Relaxed structures: InGaZnO4

In InGaZnO4, every Zn atom was replaced by Mg or Cd. Each began in the structure of InGaZnO4, and the atoms and the lattice relaxed within its symmetry.

InGaZnO4 (R3m), relaxed in RPBE (SIESTA):
{"group": "R3m", "cell": {"a": 3.41, "c": 26.289}, "sites": [["Ga", "3a", 0, 0, 0.2129], ["In", "3a", 0, 0, 0.9969], ["O", "3a", 0, 0, 0.1364], ["O", "3a", 0, 0, 0.2888], ["O", "3a", 0, 0, 0.7045], ["O", "3a", 0, 0, 0.8785], ["Zn", "3a", 0, 0, 0.782]]}

InGaMgO4 (R3m), relaxed in RPBE (SIESTA):
{"group": "R3m", "cell": {"a": 3.432, "c": 25.818}, "sites": [["Ga", "3a", 0, 0, 0.2123], ["In", "3a", 0, 0, 0.998], ["Mg", "3a", 0, 0, 0.785], ["O", "3a", 0, 0, 0.1349], ["O", "3a", 0, 0, 0.2887], ["O", "3a", 0, 0, 0.7056], ["O", "3a", 0, 0, 0.8755]]}

InGaCdO4 (R3m), relaxed in RPBE (SIESTA):
{"group": "R3m", "cell": {"a": 3.483, "c": 27.583}, "sites": [["Cd", "3a", 0, 0, 0.2216], ["Ga", "3a", 0, 0, 0.7843], ["In", "3a", 0, 0, 0.0086], ["O", "3a", 0, 0, 0.1158], ["O", "3a", 0, 0, 0.3022], ["O", "3a", 0, 0, 0.7116], ["O", "3a", 0, 0, 0.8559]]}

InGaCdO4 (R3m), held on the lattice of InGaZnO4, relaxed in RPBE (SIESTA):
{"group": "R3m", "cell": {"a": 3.411, "c": 26.292}, "sites": [["Cd", "3a", 0, 0, 0.7782], ["Ga", "3a", 0, 0, 0.2157], ["In", "3a", 0, 0, 0.9916], ["O", "3a", 0, 0, 0.1433], ["O", "3a", 0, 0, 0.2891], ["O", "3a", 0, 0, 0.6974], ["O", "3a", 0, 0, 0.8846]]}
